Relaxed structures: MnRuAs

Hydrostatic pressure was applied to MnRuAs. The atoms and the lattice relaxed at each pressure.

MnRuAs (P-62m), at 1.5 GPa, spin-polarized, relaxed in PBEsol (VASP):
{"group": "P-62m", "cell": {"a": 6.426, "c": 3.558}, "sites": [["As", "1b", 0, 0, 0.5], ["As", "2c", "1/3", "2/3", 0], ["Mn", "3g", 0, 0.5949, 0.5], ["Ru", "3f", 0, 0.2576, 0]]}

MnRuAs (P-62m), at 3 GPa, spin-polarized, relaxed in PBEsol (VASP):
{"group": "P-62m", "cell": {"a": 6.412, "c": 3.547}, "sites": [["As", "1b", 0, 0, 0.5], ["As", "2c", "1/3", "2/3", 0], ["Mn", "3g", 0, 0.5948, 0.5], ["Ru", "3f", 0, 0.2577, 0]]}

MnRuAs (P-62m), at 4.5 GPa, spin-polarized, relaxed in PBEsol (VASP):
{"group": "P-62m", "cell": {"a": 6.398, "c": 3.536}, "sites": [["As", "1b", 0, 0, 0.5], ["As", "2c", "1/3", "2/3", 0], ["Mn", "3g", 0, 0.5947, 0.5], ["Ru", "3f", 0, 0.2578, 0]]}

MnRuAs (P-62m), at 6 GPa, spin-polarized, relaxed in PBEsol (VASP):
{"group": "P-62m", "cell": {"a": 6.385, "c": 3.525}, "sites": [["As", "1b", 0, 0, 0.5], ["As", "2c", "1/3", "2/3", 0], ["Mn", "3g", 0, 0.5947, 0.5], ["Ru", "3f", 0, 0.258, 0]]}
